Relaxed structures: Nb2CuAl

Biaxial strain was applied to Nb2CuAl in the (001) plane. Positive strain is tensile. Indices refer to the conventional cell of the ordered crystal (Pmmm). On the tetragonal axes of the simpler crystal in which Al and Cu aren't told apart, (001) is of the type {100}. The atoms and the rest of the lattice relaxed, so that the only stress is the imposed one.

Nb2CuAl (Pmmm), relaxed in WC (GPAW):
{"group": "Pmmm", "cell": {"a": 2.828, "b": 4.002, "c": 5.485}, "sites": [["Al", "1c", 0, 0, 0.5], ["Cu", "1a", 0, 0, 0], ["Nb", "2t", 0.5, 0.5, 0.2457]]}

Nb2CuAl (Pmmm), relaxed in rev-vdW-DF2 (CP2K):
{"group": "Pmmm", "cell": {"a": 2.853, "b": 4.037, "c": 5.544}, "sites": [["Al", "1c", 0, 0, 0.5], ["Cu", "1a", 0, 0, 0], ["Nb", "2t", 0.5, 0.5, 0.2462]]}

Nb2CuAl (Pmmm), -1% biaxial strain in the (001) plane, relaxed in r2SCAN (VASP):
{"group": "Pmmm", "cell": {"a": 2.806, "b": 3.969, "c": 5.593}, "sites": [["Al", "1c", 0, 0, 0.5], ["Cu", "1a", 0, 0, 0], ["Nb", "2t", 0.5, 0.5, 0.2451]]}

Nb2CuAl (Pmmm), -1% biaxial strain in the (001) plane, relaxed in PBEsol (VASP):
{"group": "Pmmm", "cell": {"a": 2.795, "b": 3.951, "c": 5.544}, "sites": [["Al", "1c", 0, 0, 0.5], ["Cu", "1a", 0, 0, 0], ["Nb", "2t", 0.5, 0.5, 0.2446]]}

Nb2CuAl (Pmmm), -1% biaxial strain in the (001) plane, relaxed in WC (GPAW):
{"group": "Pmmm", "cell": {"a": 2.8, "b": 3.961, "c": 5.546}, "sites": [["Al", "1c", 0, 0, 0.5], ["Cu", "1a", 0, 0, 0], ["Nb", "2t", 0.5, 0.5, 0.2449]]}

Nb2CuAl (Pmmm), +1% biaxial strain in the (001) plane, relaxed in WC (GPAW):
{"group": "Pmmm", "cell": {"a": 2.856, "b": 4.041, "c": 5.428}, "sites": [["Al", "1c", 0, 0, 0.5], ["Cu", "1a", 0, 0, 0], ["Nb", "2t", 0.5, 0.5, 0.2466]]}

Nb2CuAl (Pmmm), +2% biaxial strain in the (001) plane, relaxed in r2SCAN (VASP):
{"group": "Pmmm", "cell": {"a": 2.891, "b": 4.09, "c": 5.44}, "sites": [["Al", "1c", 0, 0, 0.5], ["Cu", "1a", 0, 0, 0], ["Nb", "2t", 0.5, 0.5, 0.2475]]}

Nb2CuAl (Pmmm), +2% biaxial strain in the (001) plane, relaxed in PBEsol (VASP):
{"group": "Pmmm", "cell": {"a": 2.879, "b": 4.071, "c": 5.372}, "sites": [["Al", "1c", 0, 0, 0.5], ["Cu", "1a", 0, 0, 0], ["Nb", "2t", 0.5, 0.5, 0.2472]]}

Nb2CuAl (Pmmm), +2% biaxial strain in the (001) plane, relaxed in WC (GPAW):
{"group": "Pmmm", "cell": {"a": 2.885, "b": 4.081, "c": 5.372}, "sites": [["Al", "1c", 0, 0, 0.5], ["Cu", "1a", 0, 0, 0], ["Nb", "2t", 0.5, 0.5, 0.2474]]}

Nb2CuAl (Pmmm), +2% biaxial strain in the (001) plane, relaxed in rev-vdW-DF2 (CP2K):
{"group": "Pmmm", "cell": {"a": 2.91, "b": 4.116, "c": 5.431}, "sites": [["Al", "1c", 0, 0, 0.5], ["Cu", "1a", 0, 0, 0], ["Nb", "2t", 0.5, 0.5, 0.2478]]}

Nb2CuAl (Pmmm), +2% biaxial strain in the (001) plane, other dimensions held, relaxed in r2SCAN (VASP):
{"group": "Pmmm", "cell": {"a": 2.891, "b": 4.09, "c": 5.542}, "sites": [["Al", "1c", 0, 0, 0.5], ["Cu", "1a", 0, 0, 0], ["Nb", "2t", 0.5, 0.5, 0.2467]]}

Nb2CuAl (Pmmm), +2% biaxial strain in the (001) plane, other dimensions held, relaxed in PBEsol (VASP):
{"group": "Pmmm", "cell": {"a": 2.879, "b": 4.071, "c": 5.484}, "sites": [["Al", "1c", 0, 0, 0.5], ["Cu", "1a", 0, 0, 0], ["Nb", "2t", 0.5, 0.5, 0.2464]]}

Nb2CuAl (Pmmm), +2% biaxial strain in the (001) plane, other dimensions held, relaxed in WC (GPAW):
{"group": "Pmmm", "cell": {"a": 2.885, "b": 4.081, "c": 5.486}, "sites": [["Al", "1c", 0, 0, 0.5], ["Cu", "1a", 0, 0, 0], ["Nb", "2t", 0.5, 0.5, 0.2465]]}
